CrMo3FeCoB4 (Pm)

This crystal was modelled from Mo4FeCoB4 (P4/m; itself made from Mo2FeB2 by substitution) by replacing 25% of the Mo by Cr in an ordered pattern.

Method
Structure relaxed by PBE in the program Quantum ESPRESSO. Relaxed separately: the machine-learned potential SevenNet-l3i5.

Computing times, on virtual CPUs of a shared server
Method | k-points | One run
PBE (Quantum ESPRESSO) | 5×5×9 | 6.3 min on 8 CPUs
SevenNet-l3i5 | n/a | 1.4 s on 1 CPU
One run is the wall time to compute the 10-atom cell from scratch, at fixed geometry with those k-points, plus any analysis of its bands, orbitals and charges, which differs between methods.

The density of states is a broadened average over interpolated bands, and can be 20% or more from the value at the Fermi level itself. The spins were started parallel, and another order may lie lower.

Properties
Formation energy (eV/atom): PBE gives −0.411, SevenNet-l3i5 gives −0.408
Spin moment per atom (μB): PBE gives 0.22
Volume per atom (Å³): PBE gives 10.03, SevenNet-l3i5 gives 10.12
Bulk modulus (GPa): SevenNet-l3i5 gives 296
Density of states within 0.4 eV of E_F (states/eV per atom): PBE gives 0.72

It has no band gap in PBE, and the states at the Fermi level are mainly Mo d, Co d and Cr d.

Stability
At 0 K, SevenNet-l3i5 finds no imaginary vibration in a supercell of 20 atoms. Its PBE energy of mixing from Mo4FeCoB4 and Cr4FeCoB4 in the P4/m structure is +15 meV/atom.

Structure
data_CrMo3FeCoB4
_symmetry_space_group_name_H-M 'Pm'
_symmetry_Int_Tables_number 6
_cell_length_a 5.64
_cell_length_b 3.145
_cell_length_c 5.654
_cell_angle_alpha 90
_cell_angle_beta 90.44
_cell_angle_gamma 90
loop_
_atom_site_label
_atom_site_fract_x
_atom_site_fract_y
_atom_site_fract_z
B1 0.1135 0 0.6102
B2 0.8741 0 0.3806
B3 0.618 0 0.8969
B4 0.4009 0 0.1243
Fe1 0.9946 0 0.0018
Co1 0.502 0 0.4909
Cr1 0.6783 0.5 0.175
Mo1 0.3256 0.5 0.8248
Mo2 0.1747 0.5 0.3198
Mo3 0.8184 0.5 0.6758